Relaxed structures: Pt2NiAgCo8

A uniaxial stress strained Pt2NiAgCo8 along [010]. Positive strain is tensile. Indices refer to the conventional cell of the ordered crystal (P2/m). The atoms and the rest of the lattice relaxed, so that the only stress is the imposed one.

Pt2NiAgCo8 (P2/m), spin-polarized, relaxed in r2SCAN:
{"group": "P2/m", "cell": {"a": 5.301, "b": 3.437, "c": 8.477, "beta": 107.43}, "sites": [["Ag", "1f", 0, 0.5, 0.5], ["Co", "1d", 0.5, 0, 0], ["Co", "1h", 0.5, 0.5, 0.5], ["Co", "2m", 0.1576, 0, 0.3095], ["Co", "2n", 0.1618, 0.5, 0.8499], ["Co", "2n", 0.3087, 0.5, 0.1535], ["Ni", "1a", 0, 0, 0], ["Pt", "2m", 0.3544, 0, 0.6843]]}

Pt2NiAgCo8 (P2/m), -2% uniaxial strain along [010], spin-polarized, relaxed in PBEsol:
{"group": "P2/m", "cell": {"a": 5.191, "b": 3.491, "c": 8.225, "beta": 107.98}, "sites": [["Ag", "1f", 0, 0.5, 0.5], ["Co", "1d", 0.5, 0, 0], ["Co", "1h", 0.5, 0.5, 0.5], ["Co", "2m", 0.1594, 0, 0.3144], ["Co", "2n", 0.1681, 0.5, 0.8511], ["Co", "2n", 0.3116, 0.5, 0.1588], ["Ni", "1a", 0, 0, 0], ["Pt", "2m", 0.3545, 0, 0.6819]]}

Pt2NiAgCo8 (P2/m), -2% uniaxial strain along [010], spin-polarized, relaxed in r2SCAN:
{"group": "P2/m", "cell": {"a": 5.343, "b": 3.368, "c": 8.57, "beta": 107.38}, "sites": [["Ag", "1f", 0, 0.5, 0.5], ["Co", "1d", 0.5, 0, 0], ["Co", "1h", 0.5, 0.5, 0.5], ["Co", "2m", 0.1579, 0, 0.309], ["Co", "2n", 0.161, 0.5, 0.85], ["Co", "2n", 0.3072, 0.5, 0.1516], ["Ni", "1a", 0, 0, 0], ["Pt", "2m", 0.3558, 0, 0.686]]}

Pt2NiAgCo8 (P2/m), -1% uniaxial strain along [010], spin-polarized, relaxed in PBEsol:
{"group": "P2/m", "cell": {"a": 5.172, "b": 3.526, "c": 8.186, "beta": 108.04}, "sites": [["Ag", "1f", 0, 0.5, 0.5], ["Co", "1d", 0.5, 0, 0], ["Co", "1h", 0.5, 0.5, 0.5], ["Co", "2m", 0.1588, 0, 0.3148], ["Co", "2n", 0.1693, 0.5, 0.8514], ["Co", "2n", 0.312, 0.5, 0.1598], ["Ni", "1a", 0, 0, 0], ["Pt", "2m", 0.3543, 0, 0.681]]}

Pt2NiAgCo8 (P2/m), -1% uniaxial strain along [010], spin-polarized, relaxed in r2SCAN:
{"group": "P2/m", "cell": {"a": 5.323, "b": 3.403, "c": 8.522, "beta": 107.42}, "sites": [["Ag", "1f", 0, 0.5, 0.5], ["Co", "1d", 0.5, 0, 0], ["Co", "1h", 0.5, 0.5, 0.5], ["Co", "2m", 0.1578, 0, 0.3093], ["Co", "2n", 0.1613, 0.5, 0.8499], ["Co", "2n", 0.3079, 0.5, 0.1525], ["Ni", "1a", 0, 0, 0], ["Pt", "2m", 0.3551, 0, 0.6852]]}

Pt2NiAgCo8 (P2/m), +1% uniaxial strain along [010], spin-polarized, relaxed in PBEsol:
{"group": "P2/m", "cell": {"a": 5.134, "b": 3.597, "c": 8.115, "beta": 108.16}, "sites": [["Ag", "1f", 0, 0.5, 0.5], ["Co", "1d", 0.5, 0, 0], ["Co", "1h", 0.5, 0.5, 0.5], ["Co", "2m", 0.1574, 0, 0.3156], ["Co", "2n", 0.1718, 0.5, 0.8521], ["Co", "2n", 0.3126, 0.5, 0.1618], ["Ni", "1a", 0, 0, 0], ["Pt", "2m", 0.3539, 0, 0.6794]]}

Pt2NiAgCo8 (P2/m), +1% uniaxial strain along [010], spin-polarized, relaxed in r2SCAN:
{"group": "P2/m", "cell": {"a": 5.281, "b": 3.471, "c": 8.431, "beta": 107.43}, "sites": [["Ag", "1f", 0, 0.5, 0.5], ["Co", "1d", 0.5, 0, 0], ["Co", "1h", 0.5, 0.5, 0.5], ["Co", "2m", 0.1574, 0, 0.3097], ["Co", "2n", 0.1622, 0.5, 0.8498], ["Co", "2n", 0.3094, 0.5, 0.1545], ["Ni", "1a", 0, 0, 0], ["Pt", "2m", 0.3538, 0, 0.6835]]}

Pt2NiAgCo8 (P2/m), +2% uniaxial strain along [010], spin-polarized, relaxed in PBEsol:
{"group": "P2/m", "cell": {"a": 5.116, "b": 3.633, "c": 8.083, "beta": 108.24}, "sites": [["Ag", "1f", 0, 0.5, 0.5], ["Co", "1d", 0.5, 0, 0], ["Co", "1h", 0.5, 0.5, 0.5], ["Co", "2m", 0.1566, 0, 0.3159], ["Co", "2n", 0.1732, 0.5, 0.8525], ["Co", "2n", 0.3127, 0.5, 0.1627], ["Ni", "1a", 0, 0, 0], ["Pt", "2m", 0.3539, 0, 0.6786]]}

Pt2NiAgCo8 (P2/m), +2% uniaxial strain along [010], spin-polarized, relaxed in r2SCAN:
{"group": "P2/m", "cell": {"a": 5.262, "b": 3.506, "c": 8.385, "beta": 107.4}, "sites": [["Ag", "1f", 0, 0.5, 0.5], ["Co", "1d", 0.5, 0, 0], ["Co", "1h", 0.5, 0.5, 0.5], ["Co", "2m", 0.1573, 0, 0.3097], ["Co", "2n", 0.1627, 0.5, 0.8498], ["Co", "2n", 0.3102, 0.5, 0.1554], ["Ni", "1a", 0, 0, 0], ["Pt", "2m", 0.3531, 0, 0.6826]]}

Pt2NiAgCo8 (P2/m), +2% uniaxial strain along [010], other dimensions held, spin-polarized, relaxed in PBEsol:
{"group": "P2/m", "cell": {"a": 5.153, "b": 3.633, "c": 8.149, "beta": 108.09}, "sites": [["Ag", "1f", 0, 0.5, 0.5], ["Co", "1d", 0.5, 0, 0], ["Co", "1h", 0.5, 0.5, 0.5], ["Co", "2m", 0.1571, 0, 0.3152], ["Co", "2n", 0.1725, 0.5, 0.8526], ["Co", "2n", 0.3126, 0.5, 0.1624], ["Ni", "1a", 0, 0, 0], ["Pt", "2m", 0.354, 0, 0.6794]]}

Pt2NiAgCo8 (P2/m), +2% uniaxial strain along [010], other dimensions held, spin-polarized, relaxed in r2SCAN:
{"group": "P2/m", "cell": {"a": 5.301, "b": 3.506, "c": 8.479, "beta": 107.43}, "sites": [["Ag", "1f", 0, 0.5, 0.5], ["Co", "1d", 0.5, 0, 0], ["Co", "1h", 0.5, 0.5, 0.5], ["Co", "2m", 0.1569, 0, 0.3087], ["Co", "2n", 0.1623, 0.5, 0.85], ["Co", "2n", 0.3096, 0.5, 0.1546], ["Ni", "1a", 0, 0, 0], ["Pt", "2m", 0.3539, 0, 0.6836]]}
